Relaxed structures: PbWO4

One point defect at a time was put into PbWO4: W vacancy; W-on-Pb antisite; O interstitial. The perfect cell has 24 atoms. Its lattice was held, and the atoms relaxed.

PbWO4 (C2/c), relaxed in LDA (GPAW):
{"group": "C2/c", "cell": {"a": 7.614, "b": 11.641, "c": 5.384, "beta": 135.0}, "sites": [["O", "8f", 0.1489, 0.2094, 0.1285], ["O", "8f", 0.2296, 0.0406, 0.8307], ["Pb", "4e", 0, 0.375, 0.25], ["W", "4e", 0, 0.125, 0.75]]}

A neutral W vacancy in PbWO4 (C2/c), 24-atom cell, relaxed in LDA (GPAW):
23
Lattice="-2.6921 -2.6921 -5.8205 2.6921 2.6921 -5.8205 5.3842 -5.3842 0" pbc="T T T"
O 3.984 -4.002 -9.356
O 1.4 -1.382 -9.356
W 5.159 -2.961 -8.478
W 0.226 -2.423 -8.478
O 1.427 -3.638 -7.737
O 3.957 -1.746 -7.737
O 6.28 -4.121 -7.617
O -0.895 -1.263 -7.617
O 3.732 -4.176 -6.713
O 1.652 -1.208 -6.713
W 2.692 -2.692 -6.088
Pb 0 0 -5.653
O 1.537 -3.4 -5.008
O 3.848 -1.984 -5.008
O 5.936 -3.668 -4.634
O -0.552 -1.716 -4.634
O 3.308 -5.031 -3.996
O 2.077 -0.354 -3.996
Pb 5.36 -2.882 -2.778
Pb 0.024 -2.502 -2.778
O 3.885 -3.861 -1.732
O 1.499 -1.523 -1.732
Pb 2.692 -2.692 -0.211

A neutral W-on-Pb antisite in PbWO4 (C2/c), 24-atom cell, spin-polarized, relaxed in LDA (GPAW):
24
Lattice="-2.6921 -2.6921 -5.8205 2.6921 2.6921 -5.8205 5.3842 -5.3842 0" pbc="T T T"
W 2.913 -3.081 -11.019
O 1.554 -2.004 -10.102
O 3.944 -2.729 -9.198
Pb 2.769 -5.177 -8.843
Pb 2.534 0.067 -8.644
O -0.454 -1.515 -8.308
O 0.991 -3.806 -8.076
W 5.244 -2.248 -8.057
O 6.152 -3.823 -7.655
O 4.701 -0.793 -7.051
O 1.777 -1.559 -6.697
O 3.787 -3.421 -6.605
Pb 5.213 -5.533 -6.212
W 2.534 2.432 -5.861
W 2.49 -2.695 -5.568
O 1.356 -4.137 -5.469
O 1.698 1.038 -5.05
O -1.734 -2.102 -4.822
O 3.914 -1.62 -4.794
O 1.588 -1.532 -4.05
O 3.568 -4.125 -3.457
W 2.825 -0.194 -3.44
O 0.762 -0.872 -1.38
O 4.144 -4.295 -0.616

A neutral O interstitial in PbWO4 (C2/c), 24-atom cell, relaxed in LDA (GPAW):
25
Lattice="-2.6921 -2.6921 -5.8205 2.6921 2.6921 -5.8205 5.3842 -5.3842 0" pbc="T T T"
O 3.943 -3.138 -9.661
O 1.069 -2.055 -9.315
Pb 3.06 -5.129 -8.802
Pb 2.409 -0.043 -8.782
O 5.464 -4.521 -8.165
O 0.995 -4.327 -7.748
O -1.026 -1.788 -7.558
O 5.005 -1.559 -7.564
O 3.33 -3.658 -6.771
O 1.947 -1.342 -6.584
O 2.036 -6.352 -6.413
Pb 5.377 -5.277 -5.973
Pb 0.192 -5.374 -5.772
W 2.677 -2.597 -5.567
O 7.027 -3.538 -5.39
O 1.09 -3.441 -5.08
O -1.491 -2.016 -4.891
O 4.213 -1.683 -4.946
O 3.462 -4.238 -4.233
O 1.698 -1.197 -3.895
W 2.901 -5.365 -2.925
W 2.635 -0.382 -2.635
O 4.663 -5.623 -2.282
O 1.37 -1.416 -0.965
W 0.164 0.113 -0.407
